NbVS2Se2 (P-6m2)

NbVS2Se2 was built from WVS2Se2 (P-6m2; itself made from WS2 by substitution) by replacing W by Nb.

PBE+D3(BJ): plane-wave DFT (VASP), gave the structure

Computing times, on virtual CPUs of a shared server
Method | k-points | One run
PBE+D3(BJ) (VASP) | 14×14×3 | 3.5 min on 2 CPUs
One run is the wall time to compute the 6-atom cell from scratch, at fixed geometry with those k-points, plus any analysis of its bands, orbitals and charges, which differs between methods.

The density of states is a broadened average over interpolated bands, and can be 20% or more from the value at the Fermi level itself. The formation energy's elemental references include the S8 molecule. Bulk NbVS2Se2 was computed with parallel spins. At its relaxed geometry under PBE+D3(BJ), one antiparallel start ends about 35 meV per magnetic atom higher, and no other order was tried.

The crystal is hexagonal (P-6m2). Its primitive cell in fractional coordinates:
a, b, c = 3.288, 3.288, 12.039 Å; α, β, γ = 90°, 90°, 120°
S 0 0 0.3805
S 0 0 0.6195
V 0.3333 0.6667 0.5
Se 0.3333 0.6667 0.856
Se 0.3333 0.6667 0.144
Nb 0 0 0

Property | PBE+D3(BJ)
Formation energy (eV/atom) | −0.874
Spin moment per atom (μB) | 0.15
Volume per atom (Å³) | 18.78
Density of states at E_F (states/eV per atom) | 0.73

It has no band gap in PBE+D3(BJ), and the states at the Fermi level are mainly Nb d and V d.